Relaxed structures: CdHgZn2Te4

In CdHgZn2Te4, every Hg atom was replaced by Mg or Sn. Each began in the structure of CdHgZn2Te4, and the atoms and the lattice relaxed within its symmetry.

CdHgZn2Te4 (I-4), relaxed in r2SCAN (our DFT code):
{"group": "I-4", "cell": {"a": 6.353, "c": 12.579}, "sites": [["Cd", "2d", 0, 0.5, 0.75], ["Hg", "2a", 0, 0, 0], ["Te", "8g", 0.2248, 0.7508, 0.3746], ["Zn", "2b", 0, 0, 0.5], ["Zn", "2c", 0, 0.5, 0.25]]}

CdHgZn2Te4 (I-4), relaxed in r2SCAN+D3(BJ) (our DFT code):
{"group": "I-4", "cell": {"a": 6.315, "c": 12.497}, "sites": [["Cd", "2d", 0, 0.5, 0.75], ["Hg", "2a", 0, 0, 0], ["Te", "8g", 0.2247, 0.7508, 0.3746], ["Zn", "2b", 0, 0, 0.5], ["Zn", "2c", 0, 0.5, 0.25]]}

CdHgZn2Te4 (I-4), relaxed in LDA (CP2K):
{"group": "I-4", "cell": {"a": 6.254, "c": 12.4}, "sites": [["Cd", "2d", 0, 0.5, 0.75], ["Hg", "2a", 0, 0, 0], ["Te", "8g", 0.2248, 0.7508, 0.3747], ["Zn", "2b", 0, 0, 0.5], ["Zn", "2c", 0, 0.5, 0.25]]}

CdMgZn2Te4 (I-4), relaxed in PBEsol (our DFT code):
{"group": "I-4", "cell": {"a": 6.289, "c": 12.424}, "sites": [["Cd", "2d", 0, 0.5, 0.75], ["Mg", "2a", 0, 0, 0], ["Te", "8g", 0.2278, 0.7483, 0.3759], ["Zn", "2b", 0, 0, 0.5], ["Zn", "2c", 0, 0.5, 0.25]]}

CdMgZn2Te4 (I-4), relaxed in r2SCAN+D3(BJ) (our DFT code):
{"group": "I-4", "cell": {"a": 6.298, "c": 12.441}, "sites": [["Cd", "2d", 0, 0.5, 0.75], ["Mg", "2a", 0, 0, 0], ["Te", "8g", 0.2285, 0.7469, 0.3765], ["Zn", "2b", 0, 0, 0.5], ["Zn", "2c", 0, 0.5, 0.25]]}

CdMgZn2Te4 (I-4), relaxed in LDA (CP2K):
{"group": "I-4", "cell": {"a": 6.252, "c": 12.35}, "sites": [["Cd", "2d", 0, 0.5, 0.75], ["Mg", "2a", 0, 0, 0], ["Te", "8g", 0.2267, 0.7486, 0.3757], ["Zn", "2b", 0, 0, 0.5], ["Zn", "2c", 0, 0.5, 0.25]]}
